Tetragonal Hf2Nb2Cu from first principles

This crystal was built from Hf2Nb2Zn (I4/mmm) by replacing Zn by Cu.

The geometry is from r2SCAN (our DFT code, 500 eV cutoff) under symmetry constraints. Values from the hybrid HSE06 (our DFT code) follow a separate relaxation.

Computing times, on virtual CPUs of a shared AMD EPYC server
Method | k-points | One run
r2SCAN (our DFT code) | 11×11×11 | 54 s on 1 CPU
OFR2 (VASP) | 11×11×11 | not given
r2SCAN+SOC (our DFT code) | 11×11×11 | 1.7 min on 2 CPUs
HISS (our DFT code) | 9×9×9 | 45 s on 8 CPUs
HSE06 (our DFT code) | 9×9×9 | 43 s on 8 CPUs
One run is the wall time to compute the 5-atom cell from scratch, at fixed geometry with those k-points, plus any analysis of its bands, orbitals and charges, which differs between methods.

The plasma energy is the unscreened one, from the bands' slopes on the Fermi surface, which was sampled on a fine grid of its own, and not on the k-mesh. It is not the plasmon's energy, which is shifted by transitions between bands. Among metals that have been measured, Drude fits to optical data mostly come within 10% of such values for simple and noble metals. They are up to about 40% lower for transition metals and their compounds, and lower still for strongly correlated ones. The mean over directions is a root mean square, and can be far from the value in any one direction: here the values in the basal plane and along c differ by a factor of up to 1.7. Spin-orbit coupling can matter with Hf: in tests on metals with 5d elements, it lowered the plasma energy by 5% typically and 17% at most. The resistivity is only the part that phonons cause in a perfect, ordered crystal, by the Boltzmann equation with harmonic phonons and no thermal expansion. In tests, half of 74 compounds measured 1.1 to 2 times r2SCAN's value, or 1.2 to 2.1 times PBEsol's, in part from their defects. A quarter measured more, carbides often several times as much, and a few about a third less than was computed. Spin-orbit coupling is left out, and can matter with Hf: in tests with Ta, W, Re, Ir and Pt, leaving it out put the resistivity 4 to 36% low. The mean over directions is the inverse of the mean conductivity, and is near a polycrystal's value. HSE06 tends to make a metal's bands too wide and its moments too large, so a GGA is often nearer to measurement.

data_Hf2Nb2Cu
_symmetry_space_group_name_H-M 'I4/mmm'
_symmetry_Int_Tables_number 139
_cell_length_a 3.32
_cell_length_b 3.32
_cell_length_c 16.558
_cell_angle_alpha 90
_cell_angle_beta 90
_cell_angle_gamma 90
loop_
_atom_site_label
_atom_site_fract_x
_atom_site_fract_y
_atom_site_fract_z
Cu1 0 0 0
Nb1 0 0 0.2041
Hf1 0 0 0.4029

Property | r2SCAN | HSE06
Formation energy (eV/atom) | −0.059 | −0.026
Volume per atom (Å³) | 18.26 | 18.51
Resistivity from phonons at 300 K (mean over directions), in μΩ cm | 30.9 | n/a
Drude plasma energy (mean over directions), in eV | 4.84 | n/a

It has no band gap in r2SCAN, and the states at the Fermi level are mainly Hf d and Nb d. It has none in HISS or HSE06 either.

At 0 K, r2SCAN finds no imaginary vibration in a supercell of 320 atoms.